Relaxed structures: ZnS

One point defect at a time was put into ZnS: S vacancy (site 2 of 3); Zn vacancy (site 1 of 3); Zn vacancy (site 2 of 3). The perfect cell has 36 atoms. Its lattice was held, and the atoms relaxed.

A neutral S vacancy (site 2 of 3) in ZnS (P63mc), 36-atom cell, relaxed in r2SCAN (VASP):
35
Lattice="5.7128 -3.2983 0 -5.7128 -3.2983 0 0 0 -18.6799" pbc="T T T"
S -1.894 -3.317 -16.428
S 1.904 -3.327 -16.372
S -0.011 -0.019 -16.428
Zn -0.012 -4.422 -15.585
Zn -1.892 -1.124 -15.585
Zn 1.904 -1.105 -15.609
S -3.808 -4.374 -13.251
S -0.006 -4.363 -13.238
S 3.815 -4.363 -13.238
Zn 1.904 -5.468 -12.46
Zn -1.903 -5.458 -12.412
Zn -0.001 -2.16 -12.412
S -1.895 -5.417 -10.056
S 1.904 -5.425 -10.119
S -0.009 -2.118 -10.056
Zn 1.904 -3.242 -9.294
Zn 0.033 -6.501 -9.24
Zn -1.937 -3.203 -9.24
S 0.075 -6.442 -6.88
S 1.904 -3.234 -6.95
S -1.979 -3.144 -6.88
Zn -1.914 -5.389 -6.236
Zn 0.01 -2.091 -6.236
Zn 1.904 -5.308 -5.756
S -0.083 -2.255 -3.906
S 3.891 -2.255 -3.906
Zn 0.41 -4.563 -3.374
Zn 3.399 -4.563 -3.374
Zn 1.904 -1.527 -3.039
S 0.05 -4.482 -0.959
S -1.955 -1.184 -0.959
S 1.904 -1.169 -0.796
Zn -1.847 -3.355 -0.119
Zn -0.057 -0.056 -0.119
Zn 1.904 -3.417 -0.022

A neutral Zn vacancy (site 1 of 3) in ZnS (P63mc), 36-atom cell, spin-polarized, relaxed in r2SCAN (VASP):
{"group": "P31m", "cell": {"a": 6.597, "c": 18.68}, "sites": [["S", "1a", 0, 0, 0.0452], ["S", "1a", 0, 0, 0.7088], ["S", "2b", "1/3", "2/3", 0.0423], ["S", "2b", "1/3", "2/3", 0.7092], ["S", "3c", 0, 0.3292, 0.2062], ["S", "3c", 0, 0.3334, 0.5416], ["S", "3c", 0, 0.6668, 0.3736], ["S", "3c", 0, 0.6672, 0.8762], ["Zn", "1a", 0, 0, 0.8345], ["Zn", "2b", "1/3", "2/3", 0.1684], ["Zn", "2b", "1/3", "2/3", 0.8351], ["Zn", "3c", 0, 0.3327, 0.3288], ["Zn", "3c", 0, 0.3335, 0.6669], ["Zn", "3c", 0, 0.6666, 0.4985], ["Zn", "3c", 0, 0.6734, 0.0032]]}

A neutral Zn vacancy (site 1 of 3) in ZnS (P63mc), 36-atom cell, spin-polarized, relaxed in PBEsol (VASP) (doubtful):
{"group": "P31m", "cell": {"a": 6.56, "c": 18.585}, "sites": [["S", "1a", 0, 0, 0.0479], ["S", "1a", 0, 0, 0.7088], ["S", "2b", "1/3", "2/3", 0.0426], ["S", "2b", "1/3", "2/3", 0.7094], ["S", "3c", 0, 0.3239, 0.2052], ["S", "3c", 0, 0.3334, 0.5414], ["S", "3c", 0, 0.6667, 0.3731], ["S", "3c", 0, 0.6675, 0.8766], ["Zn", "1a", 0, 0, 0.8345], ["Zn", "2b", "1/3", "2/3", 0.1695], ["Zn", "2b", "1/3", "2/3", 0.8354], ["Zn", "3c", 0, 0.3331, 0.3279], ["Zn", "3c", 0, 0.3336, 0.6667], ["Zn", "3c", 0, 0.6666, 0.4979], ["Zn", "3c", 0, 0.6751, 0.0039]]}

A neutral Zn vacancy (site 2 of 3) in ZnS (P63mc), 36-atom cell, spin-polarized, relaxed in r2SCAN (VASP):
{"group": "P31m", "cell": {"a": 6.597, "c": 18.68}, "sites": [["S", "1a", 0, 0, 0.2114], ["S", "1a", 0, 0, 0.5409], ["S", "2b", "1/3", "2/3", 0.2088], ["S", "2b", "1/3", "2/3", 0.5406], ["S", "3c", 0, 0.3299, 0.3731], ["S", "3c", 0, 0.3334, 0.8756], ["S", "3c", 0, 0.6665, 0.7081], ["S", "3c", 0, 0.6668, 0.0431], ["Zn", "1a", 0, 0, 0.6654], ["Zn", "2b", "1/3", "2/3", 0.3347], ["Zn", "2b", "1/3", "2/3", 0.6653], ["Zn", "3c", 0, 0.3328, 0.4958], ["Zn", "3c", 0, 0.333, 0.0015], ["Zn", "3c", 0, 0.6666, 0.8333], ["Zn", "3c", 0, 0.6733, 0.1697]]}

A neutral Zn vacancy (site 2 of 3) in ZnS (P63mc), 36-atom cell, spin-polarized, relaxed in PBEsol (VASP) (doubtful):
{"group": "P31m", "cell": {"a": 6.56, "c": 18.585}, "sites": [["S", "1a", 0, 0, 0.2142], ["S", "1a", 0, 0, 0.5404], ["S", "2b", "1/3", "2/3", 0.2091], ["S", "2b", "1/3", "2/3", 0.5399], ["S", "3c", 0, 0.3244, 0.3718], ["S", "3c", 0, 0.3334, 0.8757], ["S", "3c", 0, 0.6666, 0.7079], ["S", "3c", 0, 0.667, 0.0436], ["Zn", "1a", 0, 0, 0.6647], ["Zn", "2b", "1/3", "2/3", 0.3358], ["Zn", "2b", "1/3", "2/3", 0.6647], ["Zn", "3c", 0, 0.333, 0.4947], ["Zn", "3c", 0, 0.3332, 0.002], ["Zn", "3c", 0, 0.6667, 0.8332], ["Zn", "3c", 0, 0.675, 0.1707]]}
